Relaxed structures: TiSi2

The amount of Ga in strained TiSi2 was varied, by putting it in place of one Si atom (8-fold site) in cells of 36, 24 and 12 atoms. In each cell the atoms and the lattice normal to the strained plane relaxed.

TiSi2 (Cmcm), under +1.5% of biaxial strain in the (010) plane, relaxed in PBE (VASP):
{"group": "Cmcm", "cell": {"a": 3.6, "b": 13.431, "c": 3.632}, "sites": [["Si", "4c", 0, 0.2498, 0.25], ["Si", "4c", 0, 0.4405, 0.75], ["Ti", "4c", 0, 0.1026, 0.75]]}

Ga substituting for Si (8-fold site) in TiSi2 (Cmcm), under +1.5% of biaxial strain in the (010) plane, 4.17% Ga, relaxed in PBE (VASP):
36
Lattice="7.2638 -3.5998 0 0 5.3998 6.7308 0 -5.3998 6.7308" pbc="T T T"
Si 2.734 -1.8 0.823
Ti 0.908 0 1.375
Si 2.709 -3.618 3.358
Si 6.372 -3.618 3.358
Si 0.909 -1.803 3.37
Ga 4.54 -1.8 3.374
Si 2.708 0.018 3.358
Si 0.907 1.803 3.37
Ti 2.722 -5.399 5.352
Ti 6.358 -5.402 5.351
Ti 2.684 -1.802 5.378
Ti 6.396 -1.797 5.378
Ti 2.722 1.802 5.351
Si 0.895 -3.604 5.94
Si 4.54 -3.58 5.916
Si 0.908 0 5.932
Si 4.54 -0.019 5.916
Si 0.921 3.604 5.94
Si 2.722 -3.593 7.521
Si 6.355 -3.593 7.523
Si 2.724 -0.007 7.523
Si 6.358 -0.006 7.521
Si 6.345 -7.2 7.554
Ti 4.539 -5.362 8.082
Ti 0.907 -1.797 8.11
Ti 4.54 -1.8 8.11
Ti 0.909 1.797 8.11
Ti 4.54 1.762 8.082
Si 6.371 -5.381 10.089
Si 4.54 -3.603 10.101
Si 2.725 -1.799 10.092
Si 6.355 -1.801 10.092
Si 0.908 0 10.104
Si 4.539 0.003 10.101
Ti 6.358 -3.6 12.083
Si 4.54 -1.8 12.672

Ga substituting for Si (8-fold site) in TiSi2 (Cmcm), under +1.5% of biaxial strain in the (010) plane, 6.25% Ga, relaxed in PBE (VASP):
24
Lattice="-7.2638 0 0 3.6319 -1.7999 6.7385 -3.6319 7.1997 0" pbc="T T T"
Si -4.536 1.799 0.814
Si -0.912 1.799 0.814
Si -8.167 5.4 0.789
Si -4.545 5.4 0.789
Ti -6.356 -0.004 1.378
Ti -2.724 -0.033 1.353
Ti -6.356 3.601 1.377
Ti -2.724 3.635 1.357
Si -4.557 -0.014 3.364
Si -0.891 -0.014 3.364
Si -6.356 1.8 3.375
Ga -2.724 1.8 3.379
Si -4.557 3.614 3.363
Si -0.891 3.614 3.363
Si -6.356 5.408 3.371
Si -2.724 5.393 3.373
Ti -4.576 1.797 5.384
Ti -0.872 1.797 5.384
Ti -4.543 5.403 5.357
Ti -0.905 5.403 5.357
Si -2.724 0.019 5.936
Si -6.356 3.609 5.944
Si -2.724 3.582 5.919
Si 0.908 -0.011 5.955

Ga substituting for Si (8-fold site) in TiSi2 (Cmcm), under +1.5% of biaxial strain in the (010) plane, 12.5% Ga, relaxed in PBE (VASP):
12
Lattice="-3.6319 3.5998 0.0009 -3.6319 -3.5998 -0.0009 0 -1.7983 6.7661" pbc="T T T"
Si -4.56 -1.8 0.802
Si -4.52 1.8 0.803
Ti -6.356 0.036 1.36
Ti -2.724 -0.037 1.362
Ga -6.356 -1.799 3.399
Si -2.724 -1.799 3.389
Si -4.538 0 3.372
Si -0.91 0 3.372
Ti -4.496 -1.798 5.406
Ti -0.952 -1.798 5.406
Si -2.724 -3.628 5.975
Si -2.724 0.032 5.951
